Relaxed structures: MnPd5As

Biaxial strain was applied to MnPd5As in the (001) plane. Positive strain is tensile. Indices refer to the conventional cell of the ordered crystal (P4/mmm). The atoms and the rest of the lattice relaxed, so that the only stress is the imposed one.

MnPd5As (P4/mmm), spin-polarized, not the ground state, relaxed in PBEsol (VASP):
{"group": "P4/mmm", "cell": {"a": 3.933, "c": 6.865}, "sites": [["As", "1d", 0.5, 0.5, 0.5], ["Mn", "1a", 0, 0, 0], ["Pd", "1c", 0.5, 0.5, 0], ["Pd", "4i", 0, 0.5, 0.2803]]}

MnPd5As (P4/mmm), -1% biaxial strain in the (001) plane, spin-polarized, not the ground state, relaxed in PBEsol (VASP):
{"group": "P4/mmm", "cell": {"a": 3.894, "c": 6.945}, "sites": [["As", "1d", 0.5, 0.5, 0.5], ["Mn", "1a", 0, 0, 0], ["Pd", "1c", 0.5, 0.5, 0], ["Pd", "4i", 0, 0.5, 0.2803]]}

MnPd5As (P4/mmm), -2% biaxial strain in the (001) plane, spin-polarized, not the ground state, relaxed in PBEsol (VASP):
{"group": "P4/mmm", "cell": {"a": 3.854, "c": 7.029}, "sites": [["As", "1d", 0.5, 0.5, 0.5], ["Mn", "1a", 0, 0, 0], ["Pd", "1c", 0.5, 0.5, 0], ["Pd", "4i", 0, 0.5, 0.28]]}

MnPd5As (P4/mmm), -3% biaxial strain in the (001) plane, spin-polarized, not the ground state, relaxed in PBEsol (VASP):
{"group": "P4/mmm", "cell": {"a": 3.815, "c": 7.119}, "sites": [["As", "1d", 0.5, 0.5, 0.5], ["Mn", "1a", 0, 0, 0], ["Pd", "1c", 0.5, 0.5, 0], ["Pd", "4i", 0, 0.5, 0.2794]]}

MnPd5As (P4/mmm), -3% biaxial strain in the (001) plane, other dimensions held, spin-polarized, not the ground state, relaxed in PBEsol (VASP):
{"group": "P4/mmm", "cell": {"a": 3.815, "c": 6.866}, "sites": [["As", "1d", 0.5, 0.5, 0.5], ["Mn", "1a", 0, 0, 0], ["Pd", "1c", 0.5, 0.5, 0], ["Pd", "4i", 0, 0.5, 0.2799]]}
